Relaxed structures: La2IrPt3Ga4

In La2IrPt3Ga4, one Ga atom in 12 (site 2 of 3) was replaced by Zn or Pb. All runs used one cell of 30 atoms, in which the atoms and the lattice relaxed.

La2IrPt3Ga4 (C222), relaxed in r2SCAN:
{"group": "C222", "cell": {"a": 6.064, "b": 6.07, "c": 10.466}, "sites": [["Ga", "2c", 0, 0.5, 0.5], ["Ga", "2d", 0, 0, 0.5], ["Ga", "4k", 0.25, 0.25, 0.1266], ["Ir", "2a", 0, 0, 0], ["La", "4k", 0.25, 0.25, 0.7511], ["Pt", "2b", 0, 0.5, 0], ["Pt", "4k", 0.25, 0.25, 0.3671]]}

La2IrPt3Ga4 (C222), relaxed in PBEsol:
{"group": "C222", "cell": {"a": 6.012, "b": 6.013, "c": 10.434}, "sites": [["Ga", "2c", 0, 0.5, 0.5], ["Ga", "2d", 0, 0, 0.5], ["Ga", "4k", 0.25, 0.25, 0.1279], ["Ir", "2a", 0, 0, 0], ["La", "4k", 0.25, 0.25, 0.7515], ["Pt", "2b", 0, 0.5, 0], ["Pt", "4k", 0.25, 0.25, 0.3664]]}

La2IrPt3Ga4 (started in C222), relaxed in r2SCAN+SOC:
{"group": "P-4m2", "cell": {"a": 4.282, "c": 10.472}, "sites": [["Ga", "1c", 0.5, 0.5, 0.5], ["Ga", "1d", 0, 0, 0.5], ["Ga", "2g", 0, 0.5, 0.1271], ["Ir", "1a", 0, 0, 0], ["La", "2g", 0, 0.5, 0.7506], ["Pt", "1b", 0.5, 0.5, 0], ["Pt", "2g", 0, 0.5, 0.3672]]}

Zn substituting for Ga (site 2 of 3) in La2IrPt3Ga4 (C222), 1 in 12, relaxed in r2SCAN:
{"group": "C222", "cell": {"a": 6.054, "b": 18.158, "c": 10.509}, "sites": [["Ga", "2c", 0, 0.5, 0.5], ["Ga", "4h", 0, 0.1645, 0.5], ["Ga", "4h", 0, 0.3335, 0.5], ["Ga", "4k", 0.25, 0.25, 0.1279], ["Ga", "8l", 0.2494, 0.0836, 0.8745], ["Ir", "2a", 0, 0, 0], ["Ir", "4g", 0, 0.3329, 0], ["La", "4k", 0.25, 0.25, 0.7506], ["La", "8l", 0.2497, 0.417, 0.2478], ["Pt", "2b", 0, 0.5, 0], ["Pt", "4g", 0, 0.1673, 0], ["Pt", "4k", 0.25, 0.25, 0.3685], ["Pt", "8l", 0.2477, 0.4166, 0.6354], ["Zn", "2d", 0, 0, 0.5]]}

Zn substituting for Ga (site 2 of 3) in La2IrPt3Ga4 (C222), 1 in 12, relaxed in PBEsol:
{"group": "C222", "cell": {"a": 5.993, "b": 17.987, "c": 10.484}, "sites": [["Ga", "2c", 0, 0.5, 0.5], ["Ga", "4h", 0, 0.164, 0.5], ["Ga", "4h", 0, 0.3342, 0.5], ["Ga", "4k", 0.25, 0.25, 0.1304], ["Ga", "8l", 0.2496, 0.0839, 0.8737], ["Ir", "2a", 0, 0, 0], ["Ir", "4g", 0, 0.3325, 0], ["La", "4k", 0.25, 0.25, 0.7497], ["La", "8l", 0.25, 0.0829, 0.2469], ["Pt", "2b", 0, 0.5, 0], ["Pt", "4g", 0, 0.1678, 0], ["Pt", "4k", 0.25, 0.25, 0.3689], ["Pt", "8l", 0.2477, 0.4169, 0.6367], ["Zn", "2d", 0, 0, 0.5]]}

Zn substituting for Ga (site 2 of 3) in La2IrPt3Ga4 (C222), 1 in 12, relaxed in r2SCAN+SOC:
{"group": "C222", "cell": {"a": 6.041, "b": 18.13, "c": 10.514}, "sites": [["Ga", "2c", 0, 0.5, 0.5], ["Ga", "4h", 0, 0.1646, 0.5], ["Ga", "4h", 0, 0.3334, 0.5], ["Ga", "4k", 0.25, 0.25, 0.1283], ["Ga", "8l", 0.2495, 0.0835, 0.8739], ["Ir", "2a", 0, 0, 0], ["Ir", "4g", 0, 0.333, 0], ["La", "4k", 0.25, 0.25, 0.7503], ["La", "8l", 0.2498, 0.417, 0.2484], ["Pt", "2b", 0, 0.5, 0], ["Pt", "4g", 0, 0.1672, 0], ["Pt", "4k", 0.25, 0.25, 0.3685], ["Pt", "8l", 0.2475, 0.4165, 0.635], ["Zn", "2d", 0, 0, 0.5]]}

Pb substituting for Ga (site 2 of 3) in La2IrPt3Ga4 (C222), 1 in 12, relaxed in r2SCAN:
{"group": "C222", "cell": {"a": 6.091, "b": 18.254, "c": 10.596}, "sites": [["Ga", "2c", 0, 0.5, 0.5], ["Ga", "4h", 0, 0.1699, 0.5], ["Ga", "4h", 0, 0.3298, 0.5], ["Ga", "4k", 0.25, 0.25, 0.124], ["Ga", "8l", 0.2495, 0.0831, 0.8755], ["Ir", "2a", 0, 0, 0], ["Ir", "4g", 0, 0.3335, 0], ["La", "4k", 0.25, 0.25, 0.7544], ["La", "8l", 0.2475, 0.4152, 0.2455], ["Pb", "2d", 0, 0, 0.5], ["Pt", "2b", 0, 0.5, 0], ["Pt", "4g", 0, 0.1667, 0], ["Pt", "4k", 0.25, 0.25, 0.3624], ["Pt", "8l", 0.2326, 0.4103, 0.6393]]}

Pb substituting for Ga (site 2 of 3) in La2IrPt3Ga4 (C222), 1 in 12, relaxed in PBEsol:
{"group": "C222", "cell": {"a": 6.034, "b": 18.091, "c": 10.563}, "sites": [["Ga", "2c", 0, 0.5, 0.5], ["Ga", "4h", 0, 0.1696, 0.5], ["Ga", "4h", 0, 0.3297, 0.5], ["Ga", "4k", 0.25, 0.25, 0.1255], ["Ga", "8l", 0.2495, 0.0831, 0.8742], ["Ir", "2a", 0, 0, 0], ["Ir", "4g", 0, 0.3335, 0], ["La", "4k", 0.25, 0.25, 0.7548], ["La", "8l", 0.248, 0.4153, 0.2449], ["Pb", "2d", 0, 0, 0.5], ["Pt", "2b", 0, 0.5, 0], ["Pt", "4g", 0, 0.1667, 0], ["Pt", "4k", 0.25, 0.25, 0.3617], ["Pt", "8l", 0.2327, 0.4104, 0.6399]]}

Pb substituting for Ga (site 2 of 3) in La2IrPt3Ga4 (C222), 1 in 12, relaxed in r2SCAN+SOC:
{"group": "C222", "cell": {"a": 6.085, "b": 18.237, "c": 10.582}, "sites": [["Ga", "2c", 0, 0.5, 0.5], ["Ga", "4h", 0, 0.1699, 0.5], ["Ga", "4h", 0, 0.3299, 0.5], ["Ga", "4k", 0.25, 0.25, 0.1246], ["Ga", "8l", 0.2496, 0.0831, 0.8749], ["Ir", "2a", 0, 0, 0], ["Ir", "4g", 0, 0.3335, 0], ["La", "4k", 0.25, 0.25, 0.7538], ["La", "8l", 0.2476, 0.4152, 0.2457], ["Pb", "2d", 0, 0, 0.5], ["Pt", "2b", 0, 0.5, 0], ["Pt", "4g", 0, 0.1667, 0], ["Pt", "4k", 0.25, 0.25, 0.3628], ["Pt", "8l", 0.2333, 0.4106, 0.6388]]}
